Relaxed structures: MgCd4S3Se2

One point defect at a time was put into MgCd4S3Se2: Se vacancy (next to 2 Cd and 2 Mg); Se vacancy (next to 3 Cd and 1 Mg); Cd vacancy (site 3 of 4). The perfect cell has 30 atoms. Its lattice was held, and the atoms relaxed.

MgCd4S3Se2 (P1), relaxed in r2SCAN:
30
Lattice="-1.6197 -4.2044 5.7062 -1.6197 8.4089 5.7062 -9.2942 2.1022 -5.7008" pbc="T T T"
S -7.751 2.102 -3.737
Cd -8.123 4.205 -2.337
Mg -3.971 0 -1.045
Se -6.433 0 -0.301
Se -6.433 4.205 -0.301
S -2.406 0 0.833
Cd -6.946 -2.102 1.212
Cd -6.946 2.102 1.212
Cd -6.946 6.307 1.212
S -9.371 2.102 1.969
S -9.371 6.307 1.969
Cd -2.78 2.102 2.241
Se -5.236 -2.103 3.24
Se -5.236 2.102 3.24
Se -5.236 6.306 3.24
Cd -9.742 4.205 3.369
Cd -9.742 8.409 3.369
S -1.216 -2.102 4.256
S -1.216 2.102 4.256
Mg -5.591 0 4.661
Mg -5.591 4.204 4.661
Se -8.052 4.205 5.405
Cd -1.628 0 5.645
Cd -1.628 4.205 5.645
S -4.026 0 6.539
S -4.026 4.204 6.539
Cd -4.4 2.102 7.947
Cd -4.4 6.307 7.947
S -2.835 2.102 9.962
Cd -3.248 4.205 11.351

MgCd4S3Se2 (P1), relaxed in PBEsol:
30
Lattice="-1.6052 -4.1723 5.6593 -1.6052 8.3447 5.6593 -9.2319 2.0862 -5.6599" pbc="T T T"
S -7.702 2.087 -3.709
Cd -8.074 4.173 -2.327
Mg -3.941 -0.001 -1.032
Se -6.403 0 -0.304
Se -6.403 4.173 -0.304
S -2.372 0 0.838
Cd -6.906 -2.086 1.196
Cd -6.906 2.086 1.196
Cd -6.906 6.259 1.196
S -9.307 2.087 1.95
S -9.307 6.259 1.95
Cd -2.752 2.086 2.225
Se -5.195 -2.087 3.192
Se -5.195 2.086 3.192
Se -5.195 6.258 3.192
Cd -9.679 4.173 3.332
Cd -9.679 8.345 3.332
S -1.205 -2.086 4.224
S -1.205 2.086 4.224
Mg -5.546 -0.001 4.627
Mg -5.546 4.172 4.627
Se -8.008 4.173 5.355
Cd -1.607 0 5.598
Cd -1.607 4.173 5.598
S -3.978 0 6.498
S -3.978 4.172 6.498
Cd -4.357 2.086 7.884
Cd -4.357 6.258 7.884
S -2.811 2.086 9.884
Cd -3.212 4.173 11.258

A neutral Se vacancy (next to 2 Cd and 2 Mg) in MgCd4S3Se2 (P1), 30-atom cell, relaxed in r2SCAN:
29
Lattice="-1.6197 -4.2044 5.7062 -1.6197 8.4089 5.7062 -9.2942 2.1022 -5.7008" pbc="T T T"
S -7.505 2.087 -3.752
Cd -8.114 4.17 -2.422
S -10.494 4.232 -1.465
Se -6.409 4.19 -0.361
Se -6.461 -0.066 -0.312
S -2.397 -0.052 0.843
Cd -6.958 2.074 1.145
Cd -6.964 6.335 1.147
Cd -6.348 -2.071 1.641
S -9.369 2.129 1.948
S -9.378 6.307 1.958
Cd -2.735 2.079 2.2
Cd -3.438 -2.084 2.366
Se -5.22 2.109 3.17
Se -5.228 6.278 3.182
Cd -9.85 8.441 3.319
Cd -9.716 4.229 3.417
S -1.395 -2.119 4.147
Mg -5.59 0.084 4.633
Mg -5.603 4.182 4.665
Mg -5.626 8.218 4.757
Se -8.034 4.303 5.477
Cd -1.595 -0.018 5.583
Cd -1.695 4.23 5.671
Cd -12.44 6.322 5.699
S -4.024 -0.014 6.474
S -4.098 4.282 6.582
Cd -4.362 2.127 7.91
S -2.835 2.105 9.959

A neutral Se vacancy (next to 2 Cd and 2 Mg) in MgCd4S3Se2 (P1), 30-atom cell, relaxed in PBEsol:
29
Lattice="-1.6052 -4.1723 5.6593 -1.6052 8.3447 5.6593 -9.2319 2.0862 -5.6599" pbc="T T T"
S -7.457 2.073 -3.718
Cd -8.066 4.142 -2.397
Se -6.36 4.158 -0.369
Se -6.426 -0.07 -0.301
S -2.374 -0.05 0.847
Cd -6.913 2.069 1.13
Cd -6.908 6.279 1.13
Cd -6.321 -2.044 1.629
S -9.303 2.116 1.937
S -9.306 6.26 1.94
Cd -2.717 2.074 2.184
Cd -3.374 -2.057 2.335
Se -5.183 2.082 3.132
Se -5.192 6.231 3.147
Cd -9.778 8.374 3.293
Cd -9.656 4.2 3.385
S -1.38 -2.101 4.123
S -1.196 2.116 4.208
Mg -5.522 -0.017 4.514
Mg -5.566 4.143 4.639
Mg -5.573 8.217 4.68
Se -7.997 4.287 5.446
Cd -1.582 -0.013 5.55
Cd -1.673 4.2 5.629
Cd -12.35 6.271 5.651
S -3.991 -0.018 6.413
S -4.055 4.255 6.552
Cd -4.336 2.096 7.837
S -2.819 2.089 9.876

A neutral Se vacancy (next to 3 Cd and 1 Mg) in MgCd4S3Se2 (P1), 30-atom cell, relaxed in r2SCAN:
29
Lattice="-1.6197 -4.2044 5.7062 -1.6197 8.4089 5.7062 -9.2942 2.1022 -5.7008" pbc="T T T"
S -7.73 2.216 -3.591
Cd -7.905 4.226 -1.863
S -10.47 0.002 -1.43
S -10.483 4.172 -1.403
Se -6.467 0.162 -0.239
Cd -10.889 -2.058 0.044
Cd -10.821 2.067 0.072
S -2.436 -0.012 0.806
Cd -7.034 2.647 0.85
Cd -7.033 5.752 0.87
Cd -6.989 -2.08 1.154
S -9.364 6.249 1.962
S -9.272 2.035 2.103
Cd -2.752 2.1 2.244
Se -5.312 2.19 3.062
Se -5.412 6.241 3.103
Se -5.256 -2.111 3.217
Cd -9.664 8.388 3.342
Cd -9.781 4.18 3.41
S -1.269 6.323 4.318
Mg -5.175 0.08 4.442
Mg -5.659 8.357 4.616
Mg -5.683 4.198 4.651
Se -8.132 4.048 5.498
Cd -1.68 4.177 5.68
S -4.098 4.186 6.537
S -4.008 0.037 6.55
Cd -4.494 2.127 8.031
Cd -4.364 6.293 7.96

A neutral Se vacancy (next to 3 Cd and 1 Mg) in MgCd4S3Se2 (P1), 30-atom cell, relaxed in PBEsol:
29
Lattice="-1.6052 -4.1723 5.6593 -1.6052 8.3447 5.6593 -9.2319 2.0862 -5.6599" pbc="T T T"
S -7.679 2.2 -3.559
Cd -7.854 4.197 -1.853
S -10.389 0.001 -1.419
S -10.407 4.143 -1.392
Se -6.435 0.163 -0.235
Cd -10.806 -2.041 0.041
Cd -10.747 2.052 0.062
S -2.403 -0.012 0.811
Cd -6.994 2.629 0.834
Cd -6.991 5.701 0.841
Cd -6.945 -2.067 1.144
S -9.289 6.201 1.939
S -9.206 2.021 2.079
Cd -2.73 2.081 2.235
Se -5.28 2.178 3.005
Se -5.371 6.189 3.038
Se -5.215 -2.099 3.174
Cd -9.594 8.321 3.308
Cd -9.713 4.15 3.37
S -1.254 6.277 4.286
Mg -5.181 0.083 4.424
Mg -5.635 4.17 4.612
Mg -5.613 8.282 4.578
Se -8.087 4.013 5.448
Cd -1.659 4.149 5.636
S -3.964 0.034 6.511
S -4.05 4.158 6.496
Cd -4.324 6.25 7.904
Cd -4.445 2.108 7.965

A neutral Cd vacancy (site 3 of 4) in MgCd4S3Se2 (P1), 30-atom cell, spin-polarized, relaxed in r2SCAN:
29
Lattice="-1.6197 -4.2044 5.7062 -1.6197 8.4089 5.7062 -9.2942 2.1022 -5.7008" pbc="T T T"
Cd -9.242 2.091 -5.667
S -7.604 2.074 -3.764
Cd -8.116 4.111 -2.4
Mg -3.954 0.016 -1.087
Se -6.444 -0.033 -0.307
Se -6.468 4.21 -0.291
S -2.408 0.003 0.828
Cd -6.964 2.069 1.223
Cd -6.952 6.369 1.214
S -9.382 2.106 2.012
S -9.372 6.305 1.981
Cd -2.796 2.095 2.252
Se -5.3 -2.11 3.125
Se -5.222 6.302 3.224
Se -5.267 2.116 3.262
Cd -9.764 8.458 3.324
Cd -9.725 4.227 3.427
S -1.21 2.086 4.25
S -1.237 -2.117 4.269
Mg -5.622 -0.041 4.622
Mg -5.592 4.238 4.692
Se -8.051 4.314 5.478
Cd -1.602 4.198 5.635
Cd -1.63 -0.005 5.662
S -4.049 -0.02 6.517
S -4.001 4.207 6.545
Cd -4.382 2.094 7.935
Cd -4.431 6.308 7.953
S -2.838 2.109 9.968

A neutral Cd vacancy (site 3 of 4) in MgCd4S3Se2 (P1), 30-atom cell, spin-polarized, relaxed in PBEsol (doubtful):
29
Lattice="-1.6052 -4.1723 5.6593 -1.6052 8.3447 5.6593 -9.2319 2.0862 -5.6599" pbc="T T T"
S -7.554 2.051 -3.731
Cd -8.048 4.084 -2.377
Cd -8.038 0.043 -2.321
S -10.42 4.162 -1.436
Mg -3.966 0.057 -1.083
Se -6.416 4.168 -0.289
Se -6.427 -0.179 -0.232
Cd -10.787 10.415 0.031
S -2.382 -0.007 0.829
Cd -6.893 1.992 1.164
Cd -6.898 6.36 1.151
S -9.287 2.082 1.987
S -9.294 6.262 1.952
Cd -2.761 2.075 2.235
Cd -2.845 -2.079 2.275
Se -5.353 -2.089 2.995
Se -5.224 2.1 3.207
Se -5.192 6.27 3.163
Cd -9.612 4.19 3.399
S -1.208 -2.106 4.232
S -12.026 4.183 4.215
Mg -5.542 -0.071 4.565
Mg -5.604 4.217 4.658
Se -8.044 4.394 5.477
Cd -1.593 -0.012 5.617
Cd -1.597 4.183 5.593
S -3.986 -0.016 6.479
S -3.973 4.194 6.497
Cd -4.344 2.092 7.866
